Relaxed structures: SrCaMg4Ga2Sn2

In SrCaMg4Ga2Sn2, every Ga atom was replaced by Al, Si, Zn or In. Each began in the structure of SrCaMg4Ga2Sn2, and the atoms and the lattice relaxed within its symmetry.

SrCaMg4Ga2Sn2 (Amm2), relaxed in r2SCAN (our DFT code):
{"group": "Amm2", "cell": {"a": 6.439, "b": 6.445, "c": 12.142}, "sites": [["Ca", "2a", 0, 0, 0.0001], ["Ga", "2a", 0, 0, 0.6118], ["Ga", "2b", 0.5, 0, 0.1115], ["Mg", "8f", 0.2494, 0.2496, 0.2418], ["Sn", "2a", 0, 0, 0.3928], ["Sn", "2b", 0.5, 0, 0.8927], ["Sr", "2b", 0.5, 0, 0.5002]]}

SrCaMg4Ga2Sn2 (Amm2), relaxed in PBEsol (our DFT code):
{"group": "Amm2", "cell": {"a": 6.384, "b": 6.392, "c": 12.114}, "sites": [["Ca", "2a", 0, 0, 0], ["Ga", "2a", 0, 0, 0.6113], ["Ga", "2b", 0.5, 0, 0.1111], ["Mg", "8f", 0.2496, 0.2497, 0.2417], ["Sn", "2a", 0, 0, 0.3934], ["Sn", "2b", 0.5, 0, 0.8933], ["Sr", "2b", 0.5, 0, 0.5003]]}

SrCaMg4Ga2Sn2 (Amm2), relaxed in BEEF-vdW (VASP):
{"group": "Amm2", "cell": {"a": 6.499, "b": 6.499, "c": 12.332}, "sites": [["Ca", "2a", 0, 0, 0.0008], ["Ga", "2a", 0, 0, 0.6121], ["Ga", "2b", 0.5, 0, 0.1118], ["Mg", "8f", 0.2495, 0.2496, 0.2416], ["Sn", "2a", 0, 0, 0.3923], ["Sn", "2b", 0.5, 0, 0.8921], ["Sr", "2b", 0.5, 0, 0.5007]]}

SrCaMg4Ga2Sn2 (Amm2), relaxed in HSE06 (our DFT code):
{"group": "Amm2", "cell": {"a": 6.454, "b": 6.461, "c": 12.199}, "sites": [["Ca", "2a", 0, 0, 0.9995], ["Ga", "2a", 0, 0, 0.6109], ["Ga", "2b", 0.5, 0, 0.1107], ["Mg", "8f", 0.2497, 0.2498, 0.2425], ["Sn", "2a", 0, 0, 0.3926], ["Sn", "2b", 0.5, 0, 0.8927], ["Sr", "2b", 0.5, 0, 0.4998]]}

SrCaMg4Ga2Sn2 (Amm2), relaxed in HSE12 (our DFT code):
{"group": "Amm2", "cell": {"a": 6.45, "b": 6.457, "c": 12.186}, "sites": [["Ca", "2a", 0, 0, 0.9994], ["Ga", "2a", 0, 0, 0.6107], ["Ga", "2b", 0.5, 0, 0.1104], ["Mg", "8f", 0.2497, 0.2498, 0.2427], ["Sn", "2a", 0, 0, 0.3927], ["Sn", "2b", 0.5, 0, 0.8928], ["Sr", "2b", 0.5, 0, 0.4997]]}

SrCaMg4Al2Sn2 (Amm2), relaxed in PBEsol (our DFT code):
{"group": "Amm2", "cell": {"a": 6.433, "b": 6.44, "c": 12.278}, "sites": [["Al", "2a", 0, 0, 0.6081], ["Al", "2b", 0.5, 0, 0.1081], ["Ca", "2a", 0, 0, 0.9984], ["Mg", "8f", 0.2497, 0.25, 0.7448], ["Sn", "2a", 0, 0, 0.3919], ["Sn", "2b", 0.5, 0, 0.8922], ["Sr", "2b", 0.5, 0, 0.4983]]}

SrCaMg4Al2Sn2 (Amm2), relaxed in BEEF-vdW (VASP):
{"group": "Amm2", "cell": {"a": 6.528, "b": 6.53, "c": 12.408}, "sites": [["Al", "2a", 0, 0, 0.609], ["Al", "2b", 0.5, 0, 0.109], ["Ca", "2a", 0, 0, 0.001], ["Mg", "8f", 0.2496, 0.2499, 0.2435], ["Sn", "2a", 0, 0, 0.3916], ["Sn", "2b", 0.5, 0, 0.8917], ["Sr", "2b", 0.5, 0, 0.4999]]}

SrCaMg4Al2Sn2 (Amm2), relaxed in HSE06 (our DFT code):
{"group": "Amm2", "cell": {"a": 6.495, "b": 6.501, "c": 12.332}, "sites": [["Al", "2a", 0, 0, 0.608], ["Al", "2b", 0.5, 0, 0.108], ["Ca", "2a", 0, 0, 0.9984], ["Mg", "8f", 0.2498, 0.2499, 0.7451], ["Sn", "2a", 0, 0, 0.3916], ["Sn", "2b", 0.5, 0, 0.8919], ["Sr", "2b", 0.5, 0, 0.4982]]}

SrCaMg4Al2Sn2 (Amm2), relaxed in HSE12 (our DFT code):
{"group": "Amm2", "cell": {"a": 6.491, "b": 6.497, "c": 12.322}, "sites": [["Al", "2a", 0, 0, 0.6078], ["Al", "2b", 0.5, 0, 0.1078], ["Ca", "2a", 0, 0, 0.9983], ["Mg", "8f", 0.2498, 0.2499, 0.7452], ["Sn", "2a", 0, 0, 0.3916], ["Sn", "2b", 0.5, 0, 0.892], ["Sr", "2b", 0.5, 0, 0.4981]]}

SrCaMg4Si2Sn2 (Amm2), relaxed in PBEsol (our DFT code):
{"group": "Amm2", "cell": {"a": 6.41, "b": 6.407, "c": 11.802}, "sites": [["Ca", "2a", 0, 0, 0.0008], ["Mg", "8f", 0.2486, 0.2488, 0.7592], ["Si", "2a", 0, 0, 0.3849], ["Si", "2b", 0.5, 0, 0.8859], ["Sn", "2a", 0, 0, 0.6075], ["Sn", "2b", 0.5, 0, 0.1089], ["Sr", "2b", 0.5, 0, 0.4988]]}

SrCaMg4Si2Sn2 (Amm2), relaxed in BEEF-vdW (VASP):
{"group": "Amm2", "cell": {"a": 6.501, "b": 6.497, "c": 11.938}, "sites": [["Ca", "2a", 0, 0, 0.9987], ["Mg", "8f", 0.2484, 0.2485, 0.2403], ["Si", "2a", 0, 0, 0.6169], ["Si", "2b", 0.5, 0, 0.1157], ["Sn", "2a", 0, 0, 0.3924], ["Sn", "2b", 0.5, 0, 0.8907], ["Sr", "2b", 0.5, 0, 0.501]]}

SrCaMg4Si2Sn2 (Amm2), relaxed in HSE06 (our DFT code):
{"group": "Amm2", "cell": {"a": 6.477, "b": 6.483, "c": 11.788}, "sites": [["Ca", "2a", 0, 0, 0.9973], ["Mg", "8f", 0.2487, 0.2488, 0.2414], ["Si", "2a", 0, 0, 0.616], ["Si", "2b", 0.5, 0, 0.1151], ["Sn", "2a", 0, 0, 0.3917], ["Sn", "2b", 0.5, 0, 0.8904], ["Sr", "2b", 0.5, 0, 0.5003]]}

SrCaMg4Si2Sn2 (Amm2), relaxed in HSE12 (our DFT code):
{"group": "Amm2", "cell": {"a": 6.476, "b": 6.481, "c": 11.76}, "sites": [["Ca", "2a", 0, 0, 0.997], ["Mg", "8f", 0.2488, 0.2489, 0.2415], ["Si", "2a", 0, 0, 0.616], ["Si", "2b", 0.5, 0, 0.115], ["Sn", "2a", 0, 0, 0.3916], ["Sn", "2b", 0.5, 0, 0.8903], ["Sr", "2b", 0.5, 0, 0.5003]]}

SrCaMg4Zn2Sn2 (Amm2), relaxed in PBEsol (our DFT code):
{"group": "Amm2", "cell": {"a": 6.342, "b": 6.331, "c": 12.223}, "sites": [["Ca", "2a", 0, 0, 0.0055], ["Mg", "8f", 0.2493, 0.2495, 0.756], ["Sn", "2a", 0, 0, 0.6043], ["Sn", "2b", 0.5, 0, 0.1045], ["Sr", "2b", 0.5, 0, 0.5029], ["Zn", "2a", 0, 0, 0.3911], ["Zn", "2b", 0.5, 0, 0.8914]]}

SrCaMg4Zn2Sn2 (Amm2), relaxed in BEEF-vdW (VASP):
{"group": "Amm2", "cell": {"a": 6.462, "b": 6.441, "c": 12.475}, "sites": [["Ca", "2a", 0, 0, 0.005], ["Mg", "8f", 0.249, 0.2496, 0.7555], ["Sn", "2a", 0, 0, 0.6061], ["Sn", "2b", 0.5, 0, 0.1064], ["Sr", "2b", 0.5, 0, 0.5028], ["Zn", "2a", 0, 0, 0.3905], ["Zn", "2b", 0.5, 0, 0.8909]]}

SrCaMg4Zn2Sn2 (Amm2), relaxed in HSE06 (our DFT code):
{"group": "Amm2", "cell": {"a": 6.413, "b": 6.403, "c": 12.429}, "sites": [["Ca", "2a", 0, 0, 0.9925], ["Mg", "8f", 0.2495, 0.2497, 0.2465], ["Sn", "2a", 0, 0, 0.3941], ["Sn", "2b", 0.5, 0, 0.8942], ["Sr", "2b", 0.5, 0, 0.4955], ["Zn", "2a", 0, 0, 0.6073], ["Zn", "2b", 0.5, 0, 0.107]]}

SrCaMg4Zn2Sn2 (Amm2), relaxed in HSE12 (our DFT code):
{"group": "Amm2", "cell": {"a": 6.407, "b": 6.399, "c": 12.443}, "sites": [["Ca", "2a", 0, 0, 0.9921], ["Mg", "8f", 0.2496, 0.2498, 0.2469], ["Sn", "2a", 0, 0, 0.3939], ["Sn", "2b", 0.5, 0, 0.8942], ["Sr", "2b", 0.5, 0, 0.4952], ["Zn", "2a", 0, 0, 0.6068], ["Zn", "2b", 0.5, 0, 0.1065]]}

SrCaMg4In2Sn2 (Amm2), relaxed in PBEsol (our DFT code):
{"group": "Amm2", "cell": {"a": 6.507, "b": 6.515, "c": 12.59}, "sites": [["Ca", "2a", 0, 0, 0.9947], ["In", "2a", 0, 0, 0.6094], ["In", "2b", 0.5, 0, 0.1096], ["Mg", "8f", 0.2499, 0.2497, 0.7479], ["Sn", "2a", 0, 0, 0.3878], ["Sn", "2b", 0.5, 0, 0.8883], ["Sr", "2b", 0.5, 0, 0.4949]]}

SrCaMg4In2Sn2 (Amm2), relaxed in BEEF-vdW (VASP):
{"group": "Amm2", "cell": {"a": 6.632, "b": 6.635, "c": 12.848}, "sites": [["Ca", "2a", 0, 0, 0.9948], ["In", "2a", 0, 0, 0.61], ["In", "2b", 0.5, 0, 0.1103], ["Mg", "8f", 0.2498, 0.2495, 0.7482], ["Sn", "2a", 0, 0, 0.3864], ["Sn", "2b", 0.5, 0, 0.8871], ["Sr", "2b", 0.5, 0, 0.495]]}

SrCaMg4In2Sn2 (Amm2), relaxed in HSE06 (our DFT code):
{"group": "Amm2", "cell": {"a": 6.577, "b": 6.585, "c": 12.668}, "sites": [["Ca", "2a", 0, 0, 0.9942], ["In", "2a", 0, 0, 0.6093], ["In", "2b", 0.5, 0, 0.1095], ["Mg", "8f", 0.25, 0.2496, 0.7485], ["Sn", "2a", 0, 0, 0.3872], ["Sn", "2b", 0.5, 0, 0.8878], ["Sr", "2b", 0.5, 0, 0.4945]]}

SrCaMg4In2Sn2 (Amm2), relaxed in HSE12 (our DFT code):
{"group": "Amm2", "cell": {"a": 6.573, "b": 6.58, "c": 12.654}, "sites": [["Ca", "2a", 0, 0, 0.9942], ["In", "2a", 0, 0, 0.6091], ["In", "2b", 0.5, 0, 0.1093], ["Mg", "8f", 0.25, 0.2496, 0.7486], ["Sn", "2a", 0, 0, 0.3872], ["Sn", "2b", 0.5, 0, 0.8879], ["Sr", "2b", 0.5, 0, 0.4944]]}

SrCaMg4Si2Sn2 (Amm2), held on the lattice of SrCaMg4Ga2Sn2, relaxed in r2SCAN (our DFT code):
{"group": "Amm2", "cell": {"a": 6.439, "b": 6.445, "c": 12.141}, "sites": [["Ca", "2a", 0, 0, 0.9994], ["Mg", "8f", 0.2488, 0.2488, 0.241], ["Si", "2a", 0, 0, 0.6148], ["Si", "2b", 0.5, 0, 0.1139], ["Sn", "2a", 0, 0, 0.3922], ["Sn", "2b", 0.5, 0, 0.891], ["Sr", "2b", 0.5, 0, 0.5012]]}

SrCaMg4Si2Sn2 (Amm2), held on the lattice of SrCaMg4Ga2Sn2, relaxed in PBEsol (our DFT code):
{"group": "Amm2", "cell": {"a": 6.384, "b": 6.392, "c": 12.113}, "sites": [["Ca", "2a", 0, 0, 0.0012], ["Mg", "8f", 0.2491, 0.249, 0.2405], ["Si", "2a", 0, 0, 0.6132], ["Si", "2b", 0.5, 0, 0.1124], ["Sn", "2a", 0, 0, 0.3932], ["Sn", "2b", 0.5, 0, 0.8922], ["Sr", "2b", 0.5, 0, 0.5022]]}

SrCaMg4Si2Sn2 (Amm2), held on the lattice of SrCaMg4Ga2Sn2, relaxed in BEEF-vdW (VASP):
{"group": "Amm2", "cell": {"a": 6.499, "b": 6.499, "c": 12.332}, "sites": [["Ca", "2a", 0, 0, 0.0012], ["Mg", "8f", 0.2489, 0.2488, 0.2398], ["Si", "2a", 0, 0, 0.6152], ["Si", "2b", 0.5, 0, 0.1141], ["Sn", "2a", 0, 0, 0.3929], ["Sn", "2b", 0.5, 0, 0.8916], ["Sr", "2b", 0.5, 0, 0.5022]]}

SrCaMg4Si2Sn2 (Amm2), held on the lattice of SrCaMg4Ga2Sn2, relaxed in HSE06 (our DFT code):
{"group": "Amm2", "cell": {"a": 6.454, "b": 6.461, "c": 12.198}, "sites": [["Ca", "2a", 0, 0, 0.9991], ["Mg", "8f", 0.2491, 0.249, 0.2411], ["Si", "2a", 0, 0, 0.6144], ["Si", "2b", 0.5, 0, 0.1136], ["Sn", "2a", 0, 0, 0.3924], ["Sn", "2b", 0.5, 0, 0.8914], ["Sr", "2b", 0.5, 0, 0.5012]]}

SrCaMg4Si2Sn2 (Amm2), held on the lattice of SrCaMg4Ga2Sn2, relaxed in HSE12 (our DFT code):
{"group": "Amm2", "cell": {"a": 6.45, "b": 6.457, "c": 12.185}, "sites": [["Ca", "2a", 0, 0, 0.9988], ["Mg", "8f", 0.2492, 0.249, 0.2413], ["Si", "2a", 0, 0, 0.6143], ["Si", "2b", 0.5, 0, 0.1135], ["Sn", "2a", 0, 0, 0.3923], ["Sn", "2b", 0.5, 0, 0.8913], ["Sr", "2b", 0.5, 0, 0.5011]]}
